Computed properties of GaSc3AlN5 (P1)

GaSc3AlN5 was modelled from GaAl4N5 (I-4; itself made from AlN by substitution) by replacing 75% of the Al by Sc in an ordered pattern.

HSE06: hybrid DFT, gave the structure
r2SCAN: meta-GGA DFT, relaxed for itself
PET-MAD-S 1.6: machine-learned potential, relaxed for itself
PBEsol: plane-wave DFT, relaxed for itself

Computing times, on virtual CPUs of a shared Intel Xeon server
Method | k-points | One run
HSE06 | 4×4×4 | 4.8 min on 1 CPU
PBEsol | 7×7×7 | 2.5 min on 1 CPU
r2SCAN | 7×7×7 | 3.4 min on 2 CPUs
PET-MAD-S 1.6 | n/a | under 1 s on 1 CPU
One run is the wall time to compute the 10-atom cell from scratch, at fixed geometry with those k-points, plus any analysis of its bands, orbitals and charges, which differs between methods. Semilocal runs correct the energies, forces and stresses of HSE06 for a coarse k-mesh, and a single run's time leaves them out.

The HSE06 k-mesh is coarse, which can put its gap about 0.05 eV off.

The crystal is triclinic, P1 (No. 1), with a = 4.702 Å, b = 5.717 Å, c = 5.769 Å, α = 80.7°, β = 66.0°, γ = 65.7°. Its sites are N (0.759, 0.504, 0.517), (0.569, 0.100, 0.290), (0.364, 0.709, 0.078), (0.114, 0.307, 0.898), (0.945, 0.880, 0.716); Sc (0.597, 0.198, 0.609), (0.403, 0.799, 0.400), (0.200, 0.405, 0.193); Al (0.795, 0.601, 0.803); Ga (0.003, 0.998, 0.994). Sc has 4 N at 2.08 to 2.10 Å; Al has 4 N at 1.91 to 1.92 Å; Ga has 4 N at 1.98 to 1.99 Å.

At 0 K, HSE06 finds no imaginary vibration at the zone centre. Its HSE06 energy of mixing from GaAl4N5 and GaSc4N5 in the I-4 structure is +36 meV/atom.

Property | HSE06 | r2SCAN | PET-MAD-S 1.6 | PBEsol
Band gap (eV) | 3.97 | 3.18 | n/a | 2.73
Formation energy (eV/atom) | −1.392 | −1.496 | −1.537 | −1.362
Volume per atom (Å³) | 12.91 | 12.95 | 12.96 | 12.82
Mean static permittivity | n/a | n/a | n/a | 12.0
Bulk modulus (GPa) | n/a | n/a | 159 | 162
Long-wavelength refractive index | n/a | n/a | n/a | 2.52
Shear modulus (GPa) | n/a | n/a | 57 | 52